Relaxed structures: NaBi3O4Br2

Films of NaBi3O4Br2 with (110) faces were cut to different thicknesses. Each has the bulk's composition, and bare surfaces. Indices refer to the conventional cell of the ordered crystal (Amm2). On the tetragonal axes of the simpler crystal in which Na and Bi aren't told apart, (110) is of the type {100}. The in-plane lattice was held at the bulk's, and all atoms relaxed.

NaBi3O4Br2 (Amm2), relaxed in HSE06:
{"group": "Amm2", "cell": {"a": 5.549, "b": 5.557, "c": 12.794}, "sites": [["Bi", "2a", 0, 0, 0.6807], ["Bi", "2b", 0.5, 0, 0.18], ["Bi", "2b", 0.5, 0, 0.507], ["Br", "2a", 0, 0, 0.3389], ["Br", "2b", 0.5, 0, 0.8491], ["Na", "2a", 0, 0, 0.9993], ["O", "8f", 0.2589, 0.2404, 0.5967]]}

NaBi3O4Br2 (Amm2), relaxed in PBEsol:
{"group": "Amm2", "cell": {"a": 5.543, "b": 5.55, "c": 12.483}, "sites": [["Bi", "2a", 0, 0, 0.6841], ["Bi", "2b", 0.5, 0, 0.1834], ["Bi", "2b", 0.5, 0, 0.5042], ["Br", "2a", 0, 0, 0.339], ["Br", "2b", 0.5, 0, 0.8487], ["Na", "2a", 0, 0, 0.9981], ["O", "8f", 0.2571, 0.2423, 0.5962]]}

The (110) surface of NaBi3O4Br2 (Amm2), 3.9 Å film, relaxed in HSE06:
20
Lattice="12.7938 0 0 0 7.8536 0 0 0 15.077" pbc="T T F"
Br 8.274 0.132 5.936
Bi 10.844 2.274 6.074
Bi 10.81 5.994 6.105
O 11.83 4.112 6.2
O 12.165 7.711 6.252
Na 5.951 1.834 6.621
Br 8.526 3.767 6.715
Bi 5.934 5.88 6.764
O 4.666 7.581 6.929
O 4.904 4.009 7.055
O 11.3 1.889 8.022
O 11.063 6.17 8.148
Bi 12.331 0.017 8.313
Br 2.129 2.131 8.362
Na 12.348 4.064 8.456
O 5.768 6.041 8.825
O 5.433 1.786 8.877
Bi 4.447 3.624 9.003
Bi 4.413 7.757 8.972
Br 1.877 5.766 9.141

The (110) surface of NaBi3O4Br2 (Amm2), 3.9 Å film, relaxed in PBEsol:
20
Lattice="12.481 0 0 0 7.8444 0 0 0 15.077" pbc="T T F"
Br 8.142 0.058 6.193
Bi 10.617 2.062 6.165
Bi 10.588 5.836 6.156
O 11.616 3.957 6.254
O 11.83 7.829 6.38
Br 8.24 3.899 6.511
Na 5.807 1.932 6.556
Bi 5.741 5.901 6.598
O 4.67 4.022 6.882
O 4.599 7.72 6.876
O 10.911 1.869 8.195
O 10.84 6.016 8.201
Na 12.047 3.959 8.521
Bi 11.981 7.834 8.479
Br 2 1.992 8.566
O 5.59 5.906 8.697
O 5.375 1.934 8.823
Bi 4.347 0.055 8.921
Bi 4.376 3.829 8.912
Br 1.902 5.833 8.884

The (110) surface of NaBi3O4Br2 (Amm2), 3.9 Å film, relaxed in r2SCAN:
20
Lattice="12.6932 0 0 0 7.8718 0 0 0 15.077" pbc="T T F"
Bi 10.795 2.147 6.183
Bi 10.765 5.913 6.192
Br 8.261 0.052 6.331
O 11.778 4.02 6.287
O 12.022 7.819 6.413
Na 5.93 1.911 6.549
Br 8.397 3.846 6.617
Bi 5.83 5.913 6.581
O 4.671 7.714 6.844
O 4.795 4.018 6.894
O 11.141 1.893 8.184
O 11.017 6.07 8.233
Br 2.05 2.066 8.46
Na 12.277 4.001 8.528
Bi 12.176 7.87 8.496
Br 1.915 5.859 8.746
O 5.675 5.964 8.664
O 5.431 1.892 8.79
Bi 4.448 3.765 8.894
Bi 4.418 7.87 8.885

The (110) surface of NaBi3O4Br2 (Amm2), 5.9 Å film, relaxed in HSE06:
30
Lattice="12.7938 0 0 0 7.8536 0 0 0 17.038" pbc="T T F"
Br 1.169 5.937 5.793
Na 5.163 1.967 6.058
Bi 11.363 5.692 6.188
O 11.612 3.626 6.361
O 5.231 4.204 6.616
O 5.101 7.574 6.567
O 11.659 0.246 6.78
Bi 6.345 5.944 6.833
Br 2.165 2.066 6.881
Bi 10.494 1.999 7.011
O 11.728 5.827 8.259
O 5.31 1.928 8.362
Bi 0.11 0.005 8.519
Bi 4.124 0.005 8.519
Br 8.448 0.005 8.519
Na 0.373 3.932 8.519
Bi 4.194 3.932 8.519
Br 8.601 3.932 8.519
O 5.31 5.936 8.676
O 11.728 2.037 8.779
Bi 10.494 5.864 10.027
Bi 6.345 1.92 10.205
Br 2.165 5.798 10.157
O 11.659 7.617 10.258
O 5.231 3.66 10.422
O 5.101 0.29 10.471
O 11.612 4.238 10.677
Bi 11.363 2.172 10.85
Na 5.163 5.897 10.98
Br 1.169 1.927 11.245

The (110) surface of NaBi3O4Br2 (Amm2), 5.9 Å film, relaxed in PBEsol:
30
Lattice="12.481 0 0 0 7.8444 0 0 0 17.038" pbc="T T F"
Br 1.255 5.937 5.979
Na 5.054 1.963 6.053
Bi 11.086 5.723 6.191
O 11.322 3.626 6.328
O 4.96 7.571 6.537
O 5.077 4.192 6.578
O 11.369 0.232 6.732
Bi 6.217 5.93 6.814
Br 2.094 2.038 6.897
Bi 10.184 1.998 6.99
O 5.206 1.933 8.349
O 11.428 5.816 8.282
Bi 0.146 0.005 8.519
Bi 3.996 0.005 8.519
Br 8.225 0.005 8.519
Na 0.355 3.927 8.519
Bi 4.057 3.927 8.519
Br 8.344 3.927 8.519
O 5.206 5.922 8.689
O 11.428 2.038 8.756
Bi 10.184 5.856 10.048
Br 2.094 5.816 10.141
Bi 6.217 1.924 10.224
O 11.369 7.622 10.306
O 4.96 0.284 10.501
O 5.077 3.663 10.46
O 11.322 4.229 10.71
Bi 11.086 2.132 10.847
Na 5.054 5.892 10.985
Br 1.255 1.917 11.059

The (110) surface of NaBi3O4Br2 (Amm2), 5.9 Å film, relaxed in r2SCAN:
30
Lattice="12.6932 0 0 0 7.8718 0 0 0 17.038" pbc="T T F"
Br 1.241 5.94 5.903
Na 5.095 1.972 6.056
Bi 11.293 5.717 6.19
O 11.559 3.641 6.391
O 5.161 4.208 6.602
O 5.042 7.597 6.557
O 11.583 0.241 6.751
Br 2.127 2.065 6.842
Bi 6.288 5.952 6.822
Bi 10.407 2.002 6.984
O 11.63 5.854 8.272
O 5.26 1.936 8.355
Bi 0.136 0.005 8.519
Bi 4.062 0.005 8.519
Br 8.387 0.005 8.519
Na 0.351 3.941 8.519
Bi 4.122 3.941 8.519
Br 8.524 3.941 8.519
O 5.26 5.946 8.683
O 11.63 2.028 8.766
Bi 10.407 5.88 10.054
Bi 6.288 1.93 10.216
Br 2.127 5.817 10.196
O 11.583 7.641 10.287
O 5.161 3.674 10.436
O 5.042 0.285 10.481
O 11.559 4.241 10.647
Bi 11.293 2.165 10.848
Na 5.095 5.91 10.982
Br 1.241 1.942 11.135

The (110) surface of NaBi3O4Br2 (Amm2), 7.8 Å film, relaxed in HSE06:
40
Lattice="12.7938 0 0 0 7.8536 0 0 0 18.999" pbc="T T F"
O 11.621 3.949 6.322
O 11.743 0.022 6.528
Na 5.975 1.932 6.473
O 5.024 7.689 6.531
Bi 10.69 2.041 6.559
O 5.108 4.067 6.567
Bi 10.691 5.832 6.571
Bi 6.16 5.912 6.609
Br 2.088 1.989 6.979
Br 1.935 5.853 7.024
Br 8.376 0.122 7.754
Br 8.553 3.964 7.855
O 11.533 1.915 8.424
Na 0.048 3.94 8.379
Bi 4.03 3.912 8.362
O 11.522 5.99 8.444
Bi 4.012 7.845 8.37
Bi 12.706 0.019 8.485
O 5.332 5.908 8.516
O 5.07 1.946 8.593
O 11.467 0.03 10.406
Bi 6.309 1.957 10.514
O 11.729 3.922 10.483
O 5.136 0.061 10.575
Bi 10.409 1.985 10.629
O 5.125 3.84 10.555
Na 6.445 5.889 10.62
Bi 10.427 5.918 10.637
Br 2.156 5.866 11.144
Br 1.979 1.854 11.245
Br 8.332 3.977 11.975
Br 8.485 7.84 12.02
Bi 12.557 3.918 12.39
Bi 4.294 3.998 12.428
O 11.505 5.763 12.432
Bi 4.293 7.788 12.44
Na 12.372 0.045 12.526
O 5.346 1.954 12.471
O 11.421 2.141 12.468
O 5.224 5.881 12.677

The (110) surface of NaBi3O4Br2 (Amm2), 7.8 Å film, relaxed in PBEsol:
40
Lattice="12.481 0 0 0 7.8444 0 0 0 18.999" pbc="T T F"
Na 5.762 1.94 6.353
O 11.302 3.941 6.369
O 4.937 7.67 6.448
O 4.998 4.077 6.473
O 11.429 0.017 6.59
Bi 6.093 5.899 6.588
Bi 10.361 2.036 6.672
Bi 10.365 5.838 6.682
Br 2.006 1.967 6.92
Br 1.862 5.863 6.981
Br 8.175 0.064 8.007
Br 8.306 3.936 8.073
Bi 3.921 3.92 8.312
Bi 3.907 7.834 8.317
Na 0.091 3.932 8.424
O 11.281 1.931 8.521
O 4.996 1.95 8.508
O 5.213 5.89 8.49
O 11.271 5.957 8.541
Bi 12.462 0.017 8.557
Bi 6.222 1.957 10.442
O 5.04 0.043 10.478
O 11.236 0.024 10.491
O 5.031 3.861 10.458
O 11.454 3.928 10.509
Na 6.331 5.886 10.575
Bi 10.148 1.985 10.682
Bi 10.161 5.898 10.687
Br 2.066 5.883 10.926
Br 1.934 1.91 10.992
Br 8.103 3.955 12.018
Br 8.247 0.006 12.079
Bi 4.125 3.981 12.317
Bi 4.121 7.782 12.327
O 5.189 1.957 12.409
Bi 12.334 3.919 12.411
O 11.238 5.741 12.526
Na 12.003 0.034 12.646
O 11.178 2.148 12.551
O 5.061 5.877 12.63

The (110) surface of NaBi3O4Br2 (Amm2), 7.8 Å film, relaxed in r2SCAN:
40
Lattice="12.6932 0 0 0 7.8718 0 0 0 18.999" pbc="T T F"
Na 5.904 1.947 6.437
O 11.534 3.949 6.368
O 5.067 4.08 6.534
O 5.001 7.715 6.502
O 11.648 0.014 6.572
Bi 10.594 2.042 6.612
Bi 10.6 5.845 6.622
Bi 6.134 5.925 6.593
Br 2.042 1.992 6.928
Br 1.895 5.87 6.971
Br 8.306 0.078 7.911
Br 8.454 3.947 7.963
Bi 3.982 3.931 8.346
Bi 3.97 7.867 8.35
Na 0.078 3.942 8.413
Bi 12.644 0.014 8.534
O 11.465 1.926 8.475
O 5.284 5.92 8.504
O 11.458 5.982 8.494
O 5.038 1.957 8.557
O 11.385 0.023 10.442
O 5.118 0.055 10.524
Bi 6.298 1.967 10.465
O 5.112 3.87 10.505
O 11.63 3.932 10.495
Bi 10.317 1.985 10.649
Na 6.424 5.911 10.586
Bi 10.329 5.921 10.653
Br 2.107 5.906 11.036
Br 1.959 1.903 11.088
Br 8.242 3.983 12.028
Br 8.389 7.861 12.071
O 5.301 1.966 12.427
Bi 12.481 3.928 12.406
Bi 4.254 4.007 12.377
Bi 4.248 7.81 12.387
O 11.347 2.138 12.497
O 11.413 5.772 12.465
Na 12.251 0.033 12.562
O 5.187 5.903 12.631
